Ta2WN3 (P-6)

Ta2WN3 was built from Ta2NbN3 (P-6; itself made from TaN by substitution) by replacing Nb by W.

Method
Quantum ESPRESSO relaxed the cell in LDA, with GBRV 1.5 ultrasoft LDA pseudopotentials, cutoffs of 50 Ry for the orbitals and 400 Ry for the density, and Gaussian smearing of 0.1 eV. A copy was also relaxed with the machine-learned potential MACE-MPA-0 and PW91 (VASP).

Computing times, on virtual CPUs of a shared server
Method | k-points | One run
LDA (Quantum ESPRESSO) | 8×8×12 | 2.1 min on 4 CPUs
PW91 (VASP) | 8×8×12 | not given
SCAN (VASP) | 8×8×12 | not given
MACE-MPA-0 | n/a | under 1 s on 1 CPU
One run is the wall time to compute the 6-atom cell from scratch, at fixed geometry with those k-points, plus any analysis of its bands, orbitals and charges, which differs between methods.

The density of states is a broadened average over interpolated bands, and can be 20% or more from the value at the Fermi level itself.

Properties
Property | LDA | MACE-MPA-0 | PW91
Formation energy (eV/atom) | −1.146 | −0.708 | −0.789
Volume per atom (Å³) | 10.85 | 10.82 | 11.41
Density of states at E_F (states/eV per atom) | 0.36 | n/a | 0.39

It has no band gap in LDA, and the states at the Fermi level are mainly W d and Ta d.

Stability
At 0 K, MACE-MPA-0 finds it unstable against strain.

Structure
The crystal is hexagonal (P-6). Its primitive cell in fractional coordinates:
a, b, c = 5.12, 5.12, 2.868 Å; α, β, γ = 90°, 90°, 120°
N 0.3949 0.0026 0
N 0.6076 0.6051 0
N 0.9974 0.3924 0
W 0.6667 0.3333 0.5
Ta 0 0 0
Ta 0.3333 0.6667 0.5